Relaxed structures: SnGe2N4

In SnGe2N4, one Ge atom in 8 (4-fold site) was replaced by Al or Ga. All runs used one cell of 28 atoms, in which the atoms and the lattice relaxed.

Al substituting for Ge (4-fold site) in SnGe2N4 (R3m), 1 in 8, spin-polarized, relaxed in PBEsol (VASP):
28
Lattice="3.0061 5.2067 0 3.0061 -5.2067 0 -3.0061 1.7356 -9.9027" pbc="T T T"
Ge -1.506 2.601 -9.27
Ge 1.506 2.601 -9.27
Ge 0 5.21 -9.27
N 1.633 -0.943 -8.193
N 3.006 1.736 -8.2
N 0 1.886 -8.193
N 1.373 4.264 -8.193
Sn 0 0 -7.433
Sn 0 3.471 -6.774
Al 3.006 1.736 -6.139
N 1.564 -2.568 -5.443
N 3.006 -0.071 -5.443
N 0 0 -5.374
N 1.442 2.639 -5.443
Ge 1.51 -0.872 -4.349
Ge 0 1.743 -4.349
Ge 1.496 4.335 -4.349
N 1.372 0.792 -3.251
N 4.64 0.792 -3.251
N 3.006 3.623 -3.251
N 3.006 -1.736 -3.172
Sn 3.006 1.736 -2.495
Sn 0 0 -1.857
Ge 3.006 -1.736 -1.218
N 3.006 -3.528 -0.522
N 1.454 -0.84 -0.522
N 4.558 -0.84 -0.522
N 3.006 1.736 -0.416

Ga substituting for Ge (4-fold site) in SnGe2N4 (R3m), 1 in 8, spin-polarized, relaxed in PBEsol (VASP):
28
Lattice="3.0111 5.2154 0 3.0111 -5.2154 0 -3.0111 1.7385 -9.9217" pbc="T T T"
Ge -1.506 2.607 -9.295
Ge 1.506 2.607 -9.295
Ge 0 5.216 -9.295
N 3.011 1.738 -8.257
N 1.636 -0.944 -8.21
N 0 1.889 -8.21
N 1.375 4.271 -8.21
Sn 0 0 -7.446
Sn 0 3.477 -6.795
Ga 3.011 1.738 -6.15
N 1.591 -2.558 -5.438
N 3.011 -0.098 -5.438
N 0 0 -5.383
N 1.42 2.657 -5.438
Ge 1.51 -0.872 -4.349
Ge 0 1.744 -4.349
Ge 1.501 4.343 -4.349
N 1.374 0.793 -3.255
N 4.648 0.793 -3.255
N 3.011 3.629 -3.255
N 3.011 -1.738 -3.171
Sn 3.011 1.738 -2.501
Sn 0 0 -1.859
Ge 3.011 -1.738 -1.221
N 3.011 -3.532 -0.527
N 1.458 -0.842 -0.527
N 4.564 -0.842 -0.527
N 3.011 1.738 -0.42
